Relaxed structures: Hf2TiTaN

One point defect at a time was put into Hf2TiTaN: Hf vacancy; Ta vacancy. The perfect cell has 40 atoms. Its lattice was held, and the atoms relaxed.

Hf2TiTaN (P4/mmm), relaxed in r2SCAN+SOC:
{"group": "P4/mmm", "cell": {"a": 4.469, "c": 4.115}, "sites": [["Hf", "2e", 0, 0.5, 0.5], ["N", "1b", 0, 0, 0.5], ["Ta", "1c", 0.5, 0.5, 0], ["Ti", "1a", 0, 0, 0]]}

A neutral Hf vacancy in Hf2TiTaN (P4/mmm), 40-atom cell, relaxed in r2SCAN:
{"group": "Immm", "cell": {"a": 8.95, "b": 8.95, "c": 16.444}, "sites": [["Hf", "2b", 0, 0.5, 0.5], ["Hf", "2c", 0, 0, 0.5], ["Hf", "2d", 0, 0.5, 0], ["Hf", "4i", 0, 0, 0.257], ["Hf", "4j", 0, 0.5, 0.2577], ["Hf", "8k", 0.25, 0.25, 0.25], ["Hf", "8n", 0.2432, 0.2478, 0], ["N", "4e", 0.2497, 0.5, 0.5], ["N", "4f", 0.249, 0.5, 0], ["N", "8m", 0.2493, 0, 0.2488], ["Ta", "8l", 0, 0.2482, 0.377], ["Ta", "8l", 0, 0.253, 0.1279], ["Ti", "8m", 0.2312, 0, 0.1227], ["Ti", "8m", 0.2421, 0.5, 0.125]]}

A neutral Hf vacancy in Hf2TiTaN (P4/mmm), 40-atom cell, relaxed in PBEsol:
{"group": "Immm", "cell": {"a": 8.886, "b": 8.886, "c": 16.286}, "sites": [["Hf", "2b", 0, 0.5, 0.5], ["Hf", "2c", 0, 0, 0.5], ["Hf", "2d", 0, 0.5, 0], ["Hf", "4i", 0, 0, 0.2583], ["Hf", "4j", 0, 0.5, 0.26], ["Hf", "8k", 0.25, 0.25, 0.25], ["Hf", "8n", 0.2414, 0.2474, 0], ["N", "4e", 0.2482, 0, 0], ["N", "4f", 0.2491, 0.5, 0], ["N", "8m", 0.2491, 0, 0.2486], ["Ta", "8l", 0, 0.2486, 0.3777], ["Ta", "8l", 0, 0.2537, 0.1286], ["Ti", "8m", 0.2281, 0, 0.1226], ["Ti", "8m", 0.2401, 0.5, 0.1251]]}

A neutral Hf vacancy in Hf2TiTaN (P4/mmm), 40-atom cell, relaxed in r2SCAN+SOC:
{"group": "Immm", "cell": {"a": 8.939, "b": 8.939, "c": 16.461}, "sites": [["Hf", "2b", 0, 0.5, 0.5], ["Hf", "2c", 0, 0, 0.5], ["Hf", "2d", 0, 0.5, 0], ["Hf", "4i", 0, 0, 0.2567], ["Hf", "4j", 0, 0.5, 0.2573], ["Hf", "8k", 0.25, 0.25, 0.25], ["Hf", "8n", 0.2434, 0.2478, 0], ["N", "4e", 0.2497, 0.5, 0.5], ["N", "4f", 0.2491, 0.5, 0], ["N", "8m", 0.2492, 0, 0.2488], ["Ta", "8l", 0, 0.2484, 0.377], ["Ta", "8l", 0, 0.2529, 0.1277], ["Ti", "8m", 0.2319, 0, 0.1227], ["Ti", "8m", 0.2422, 0.5, 0.1249]]}

A neutral Ta vacancy in Hf2TiTaN (P4/mmm), 40-atom cell, relaxed in r2SCAN:
{"group": "I4/mmm", "cell": {"a": 8.95, "c": 16.444}, "sites": [["Hf", "16n", 0, 0.2499, 0.3719], ["Hf", "16n", 0, 0.252, 0.1232], ["N", "16m", 0.2473, 0.2473, 0.1232], ["Ta", "2b", 0, 0, 0.5], ["Ta", "4c", 0, 0.5, 0], ["Ta", "4d", 0, 0.5, 0.25], ["Ta", "4e", 0, 0, 0.2497], ["Ti", "8f", 0.25, 0.25, 0.25], ["Ti", "8h", 0.2359, 0.2359, 0.5]]}

A neutral Ta vacancy in Hf2TiTaN (P4/mmm), 40-atom cell, relaxed in PBEsol:
{"group": "I4/mmm", "cell": {"a": 8.886, "c": 16.286}, "sites": [["Hf", "16n", 0, 0.2503, 0.1285], ["Hf", "16n", 0, 0.2507, 0.3775], ["N", "16m", 0.248, 0.248, 0.3766], ["Ta", "2a", 0, 0, 0], ["Ta", "4c", 0, 0.5, 0], ["Ta", "4d", 0, 0.5, 0.25], ["Ta", "4e", 0, 0, 0.2512], ["Ti", "8f", 0.25, 0.25, 0.25], ["Ti", "8h", 0.2354, 0.2354, 0]]}

A neutral Ta vacancy in Hf2TiTaN (P4/mmm), 40-atom cell, relaxed in r2SCAN+SOC:
{"group": "I4/mmm", "cell": {"a": 8.939, "c": 16.461}, "sites": [["Hf", "16n", 0, 0.2498, 0.128], ["Hf", "16n", 0, 0.2521, 0.3767], ["N", "16m", 0.2473, 0.2473, 0.3768], ["Ta", "2a", 0, 0, 0], ["Ta", "4c", 0, 0.5, 0], ["Ta", "4d", 0, 0.5, 0.25], ["Ta", "4e", 0, 0, 0.2502], ["Ti", "8f", 0.25, 0.25, 0.25], ["Ti", "8h", 0.236, 0.236, 0]]}
